Crystal record: CrPd2Cu6 (C2/m)

CrPd2Cu6 was built from CrPd2Au6 (C2/m) by replacing Au by Cu.

Method
PBEsol: plane-wave DFT (VASP), gave the structure
MACE-MPA-0: machine-learned potential, relaxed for itself
r2SCAN: meta-GGA DFT (VASP), at the PBEsol geometry
MS-PBEl: meta-GGA DFT (VASP), at the PBEsol geometry

Computing times, on virtual CPUs of a shared Intel Xeon server
Method | k-points | One run
PBEsol (VASP) | 9×9×5 | not given
r2SCAN (VASP) | 9×9×5 | not given
MS-PBEl (VASP) | 9×9×5 | not given
MACE-MPA-0 | n/a | under 1 s on 1 CPU
PBEsol+DMFT (w2dynamics) | 10×10×6 | 12 min on 16 CPUs
One run is the wall time to compute the 9-atom cell from scratch, at fixed geometry with those k-points, plus any analysis of its bands, orbitals and charges, which differs between methods. DMFT's k-points and times are for primitive cells, which can have fewer atoms, and one run covers its bands and all the iterations of its loop.

MS-PBEl is a meta-GGA “made simple”, meant for molecules on metals. The density of states is a broadened average over interpolated bands, and can be 20% or more from the value at the Fermi level itself. The spins were started parallel, and another order may lie lower.

Properties
Property | Method and value
Formation energy (eV/atom) | PBEsol gives 0.007, MACE-MPA-0 gives −0.013
Spin moment per atom (μB) | PBEsol gives 0.37, r2SCAN gives 0.41, MS-PBEl gives 0.40
Volume per atom (Å³) | PBEsol gives 12.36, MACE-MPA-0 gives 13.16
Bulk modulus (GPa) | MACE-MPA-0 gives 136
Density of states at E_F (states/eV per atom) | PBEsol gives 0.50, r2SCAN gives 0.40, MS-PBEl gives 0.40

It has no band gap in PBEsol, and the states at the Fermi level are mainly Cr d and Cu d. Dynamical mean-field theory (PBEsol+DMFT in w2dynamics; U = 4.5 eV and J = 0.7 eV on Cr d; U = 5.1 eV and J = 0.7 eV on Pd d) describes the paramagnet at 600 K. Such results depend on U and J. The paramagnet is a metal whose carriers scatter off the localised d electrons of Cr, so no mass enhancement is given. It has unscreened d moments of up to 4.1 μB.

Stability
At 0 K, MACE-MPA-0 finds no imaginary vibration in a supercell of 72 atoms.

Structure
The crystal is monoclinic (C2/m). Its primitive cell in POSCAR format:
CrPd2Cu6
1.0
5.5275 -1.8109 -0.0086
5.5275 1.8109 -0.0086
-1.8307 0 5.5602
Cr Pd Cu
1 2 6
Direct
0 0 0
0.4446 0.4446 0.6724
0.5554 0.5554 0.3276
0.1169 0.1169 0.6735
0.8831 0.8831 0.3265
0.2258 0.2258 0.3324
0.7742 0.7742 0.6676
0.3278 0.3278 0.9987
0.6722 0.6722 0.0013